Relaxed structures: Rb5Co2O4

In Rb5Co2O4, one Co atom in 8 (3-fold site) was replaced by Fe, Ni or Ir. All runs used one cell of 44 atoms, in which the atoms and the lattice relaxed.

Rb5Co2O4 (P-1), spin-polarized, relaxed in r2SCAN:
{"group": "P-1", "cell": {"a": 6.984, "b": 9.227, "c": 9.555, "alpha": 61.56, "beta": 89.48, "gamma": 71.29}, "sites": [["Co", "2i", 0.014, 0.2089, 0.5769], ["Co", "2i", 0.3882, 0.4208, 0.969], ["O", "2i", 0.1917, 0.7968, 0.3154], ["O", "2i", 0.2291, 0.2071, 0.48], ["O", "2i", 0.3088, 0.2656, 0.9541], ["O", "2i", 0.3242, 0.6417, 0.9502], ["Rb", "2i", 0.0918, 0.1716, 0.2203], ["Rb", "2i", 0.103, 0.5619, 0.2212], ["Rb", "2i", 0.2693, 0.9489, 0.9799], ["Rb", "2i", 0.3775, 0.3583, 0.6322], ["Rb", "2i", 0.3782, 0.8343, 0.6124]]}

Rb5Co2O4 (P-1), spin-polarized, relaxed in PBEsol:
{"group": "P-1", "cell": {"a": 6.907, "b": 9.12, "c": 9.483, "alpha": 61.68, "beta": 89.39, "gamma": 71.34}, "sites": [["Co", "2i", 0.0126, 0.2084, 0.5776], ["Co", "2i", 0.3885, 0.4234, 0.9697], ["O", "2i", 0.1943, 0.7961, 0.3174], ["O", "2i", 0.2276, 0.2063, 0.4819], ["O", "2i", 0.3102, 0.2664, 0.9537], ["O", "2i", 0.3208, 0.6441, 0.9526], ["Rb", "2i", 0.0917, 0.1737, 0.2199], ["Rb", "2i", 0.1006, 0.5619, 0.221], ["Rb", "2i", 0.2727, 0.9478, 0.9775], ["Rb", "2i", 0.3744, 0.362, 0.6342], ["Rb", "2i", 0.378, 0.8308, 0.6168]]}

Fe substituting for Co (3-fold site) in Rb5Co2O4 (P-1), 1 in 8, spin-polarized, relaxed in r2SCAN:
44
Lattice="-4.0046 8.7662 -0.0197 -2.8964 -3.9687 8.3031 7.0249 4.7982 8.3137" pbc="T T T"
O -1.214 3.385 0.396
O -3.251 8.515 2.6
Rb -0.708 7.393 3.042
Rb -2.117 3.315 3.217
Co -0.689 0.205 3.517
O 2.24 4.107 3.973
O -2.179 0.682 4.318
Co 0.756 4.589 4.782
Rb 2.183 1.481 5.092
Rb -3.224 6.168 5.251
O -0.678 5.051 5.692
Rb -2.337 -1.192 6.452
Rb -1.095 2.239 6.467
Rb 0.638 7.563 6.46
Rb 1.84 11.021 6.46
O 1.254 1.407 7.886
O -3.967 6.904 7.908
O 3.011 6.857 7.914
Co 1.049 -0.432 8.049
Fe 3.993 8.355 8.028
Rb -5.189 4.27 8.112
Rb 1.787 4.256 8.113
Co -3.875 1.268 8.546
Rb -1.645 5.345 8.472
Rb 5.301 5.325 8.498
Co -0.926 10.018 8.551
O -2.872 2.694 8.687
O 4.087 2.682 8.704
O -1.128 8.176 8.706
Rb -1.734 -1.414 10.133
Rb -0.49 2.017 10.14
Rb 1.235 7.354 10.125
Rb 2.449 10.808 10.161
O 0.785 4.543 10.869
Rb 3.335 3.453 11.348
Rb -2.054 8.095 11.495
Co -0.633 4.996 11.804
O 2.303 8.932 12.284
O -2.112 5.472 12.621
Co 0.818 9.403 13.094
Rb 2.243 6.309 13.391
Rb 0.844 2.173 13.562
O 3.395 1.084 14.039
O 1.301 6.236 16.177

Fe substituting for Co (3-fold site) in Rb5Co2O4 (P-1), 1 in 8, spin-polarized, relaxed in PBEsol:
44
Lattice="-3.9749 8.6612 -0.0291 -2.854 -3.9207 8.2422 6.979 4.7345 8.2698" pbc="T T T"
O -1.218 3.309 0.383
O -3.191 8.41 2.618
Rb -0.684 7.249 3.004
Rb -2.095 3.285 3.135
Co -0.658 0.2 3.495
O 2.204 4.052 3.962
O -2.133 0.668 4.269
Co 0.74 4.532 4.749
Rb 2.164 1.445 5.081
Rb -3.21 6.139 5.216
O -0.681 5 5.623
Rb -2.304 -1.167 6.428
Rb -1.086 2.193 6.426
Rb 0.666 7.478 6.428
Rb 1.84 10.866 6.429
O 1.245 1.419 7.846
O -3.91 6.833 7.837
O 2.996 6.763 7.864
Co 1.081 -0.41 8.007
Rb -5.102 4.161 8.04
Rb 1.807 4.192 8.049
Fe 3.952 8.277 7.973
Rb -1.644 5.29 8.423
Rb 5.249 5.292 8.45
Co -3.779 1.218 8.503
Co -0.933 9.879 8.478
O -2.83 2.68 8.618
O -1.093 8.048 8.631
O 4.055 2.637 8.66
Rb -1.71 -1.379 10.044
Rb -0.491 1.986 10.059
Rb 1.25 7.276 10.059
Rb 2.442 10.662 10.07
O 0.816 4.472 10.823
Rb 3.347 3.364 11.271
Rb -2.01 8.012 11.39
Co -0.592 4.932 11.72
O 2.284 8.826 12.222
O -2.054 5.405 12.516
Co 0.81 9.289 13
Rb 2.251 6.22 13.371
Rb 0.842 2.197 13.48
O 3.354 1.07 13.897
O 1.312 6.181 16.075

Ni substituting for Co (3-fold site) in Rb5Co2O4 (P-1), 1 in 8, spin-polarized, relaxed in r2SCAN:
44
Lattice="-4.0287 8.7248 -0.0161 -2.9008 -3.9409 8.2587 7.0526 4.7721 8.2785" pbc="T T T"
O -1.162 3.36 0.379
O -3.239 8.448 2.659
Rb -0.701 7.323 3.032
Rb -2.139 3.295 3.134
Co -0.685 0.199 3.505
O 2.243 4.104 3.972
O -2.19 0.685 4.267
Co 0.755 4.577 4.769
Rb 2.197 1.466 5.063
Rb -3.241 6.145 5.21
O -0.687 5.043 5.657
Rb -2.327 -1.183 6.419
Rb -1.112 2.232 6.428
Rb 0.625 7.542 6.444
Rb 1.873 10.951 6.453
O 1.263 1.412 7.854
O -3.986 6.871 7.87
O 3.011 6.857 7.898
Co 1.057 -0.427 8.014
Ni 3.942 8.344 8.001
Rb -5.201 4.242 8.104
Rb 1.795 4.235 8.093
Rb -1.674 5.311 8.426
Rb 5.297 5.37 8.429
Co -3.889 1.229 8.493
Co -0.935 9.975 8.51
O -2.902 2.68 8.626
O 4.112 2.674 8.652
O -1.143 8.135 8.672
Rb -1.739 -1.397 10.084
Rb -0.513 2.008 10.076
Rb 1.229 7.316 10.083
Rb 2.459 10.748 10.098
O 0.811 4.498 10.874
Rb 3.37 3.407 11.304
Rb -2.068 8.089 11.467
Co -0.627 4.975 11.761
O 2.308 8.874 12.231
O -2.112 5.454 12.559
Co 0.814 9.355 13.013
Rb 2.27 6.261 13.359
Rb 0.831 2.231 13.497
O 3.38 1.104 13.88
O 1.34 6.214 16.146

Ni substituting for Co (3-fold site) in Rb5Co2O4 (P-1), 1 in 8, spin-polarized, relaxed in PBEsol:
44
Lattice="-3.9888 8.6367 -0.0278 -2.8587 -3.9061 8.2127 6.9801 4.7114 8.234" pbc="T T T"
O -1.137 3.311 0.385
O -3.198 8.361 2.635
Rb -0.687 7.22 2.996
Rb -2.114 3.258 3.086
Co -0.666 0.19 3.478
O 2.208 4.055 3.956
O -2.149 0.664 4.235
Co 0.735 4.525 4.733
Rb 2.166 1.442 5.071
Rb -3.218 6.117 5.185
O -0.692 4.988 5.6
Rb -2.288 -1.173 6.389
Rb -1.098 2.192 6.387
Rb 0.65 7.458 6.404
Rb 1.852 10.811 6.414
O 1.233 1.422 7.825
O -3.931 6.806 7.811
O 2.973 6.77 7.845
Co 1.066 -0.405 7.975
Rb -5.13 4.176 8.018
Rb 1.801 4.181 8.021
Ni 3.936 8.246 7.962
Co -3.843 1.201 8.446
Rb -1.668 5.275 8.389
Rb 5.22 5.311 8.401
Co -0.946 9.848 8.439
O 4.061 2.628 8.602
O -2.869 2.655 8.566
O -1.114 8.02 8.591
Rb -1.696 -1.388 10.028
Rb -0.509 1.983 10.02
Rb 1.23 7.248 10.015
Rb 2.428 10.606 10.018
O 0.824 4.443 10.826
Rb 3.354 3.317 11.221
Rb -2.02 8.006 11.362
Co -0.607 4.917 11.68
O 2.28 8.77 12.173
O -2.074 5.396 12.465
Co 0.805 9.244 12.946
Rb 2.229 6.162 13.304
Rb 0.83 2.233 13.437
O 3.351 1.069 13.814
O 1.341 6.165 16.06

Ir substituting for Co (3-fold site) in Rb5Co2O4 (P-1), 1 in 8, spin-polarized, relaxed in r2SCAN:
44
Lattice="-3.962 8.7533 0.0029 -2.9114 -3.962 8.3094 7.0589 4.8631 8.3533" pbc="T T T"
O -1.111 3.497 0.452
O -3.309 8.53 2.42
Rb -0.73 7.469 3.03
Rb -2.105 3.301 3.205
Co -0.692 0.203 3.466
O 2.257 4.164 4.005
O -2.144 0.661 4.342
Co 0.774 4.638 4.821
Rb 2.196 1.571 5.14
Rb -3.216 6.14 5.285
O -0.656 5.083 5.742
Rb 0.572 7.609 6.449
Rb -2.375 -1.185 6.474
Rb -1.091 2.26 6.473
Rb 1.963 10.941 6.547
O 1.269 1.458 7.907
O 2.913 6.883 7.899
O -3.933 6.951 7.918
Co 1.05 -0.381 8.062
Rb -5.133 4.269 8.072
Ir 4.028 8.304 8.11
Rb 1.761 4.244 8.17
Rb 5.405 5.308 8.537
Rb -1.619 5.394 8.521
Co -3.74 1.344 8.605
Co -0.872 10.048 8.612
O 4.108 2.721 8.727
O -2.797 2.81 8.719
O -1.096 8.213 8.779
Rb -1.719 -1.366 10.146
Rb -0.479 2.065 10.185
Rb 1.25 7.408 10.22
Rb 2.543 10.785 10.181
O 0.847 4.567 10.98
Rb 3.41 3.486 11.386
Rb -2.011 8.14 11.581
Co -0.613 5.034 11.85
O 2.35 8.951 12.369
O -2.112 5.513 12.639
Co 0.864 9.419 13.177
Rb 2.293 6.297 13.467
Rb 0.875 2.255 13.563
O 3.41 1.102 14.117
O 1.495 6.292 16.291

Ir substituting for Co (3-fold site) in Rb5Co2O4 (P-1), 1 in 8, spin-polarized, relaxed in PBEsol:
44
Lattice="-3.9388 8.6597 -0.0131 -2.8636 -3.9209 8.2453 7.0032 4.7894 8.2989" pbc="T T T"
O -1.089 3.433 0.45
O -3.259 8.427 2.41
Rb -0.718 7.337 2.992
Rb -2.079 3.274 3.159
Co -0.663 0.192 3.435
O 2.226 4.106 3.991
O -2.097 0.641 4.294
Co 0.751 4.576 4.768
Rb 2.171 1.53 5.141
Rb -3.21 6.128 5.239
O -0.685 5.025 5.627
Rb -2.317 -1.167 6.431
Rb -1.067 2.213 6.426
Rb 0.575 7.505 6.391
Rb 1.925 10.808 6.481
O 2.869 6.796 7.838
O -3.878 6.872 7.846
O 1.254 1.468 7.875
Co 1.063 -0.356 8.012
Rb -5.059 4.201 7.987
Rb 1.792 4.177 8.098
Ir 4.01 8.212 8.055
Co -3.689 1.302 8.535
Rb 5.344 5.243 8.488
Rb -1.622 5.352 8.452
Co -0.868 9.905 8.523
O -2.774 2.781 8.633
O 4.077 2.678 8.662
O -1.066 8.085 8.676
Rb -1.671 -1.353 10.07
Rb -0.474 2.037 10.105
Rb 1.244 7.328 10.132
Rb 2.511 10.637 10.088
O 0.88 4.494 10.956
Rb 3.418 3.372 11.294
Rb -1.976 8.054 11.437
Co -0.581 4.967 11.762
O 2.319 8.842 12.286
O -2.066 5.445 12.518
Co 0.852 9.299 13.081
Rb 2.281 6.19 13.384
Rb 0.876 2.262 13.477
O 3.383 1.071 14.007
O 1.506 6.233 16.173
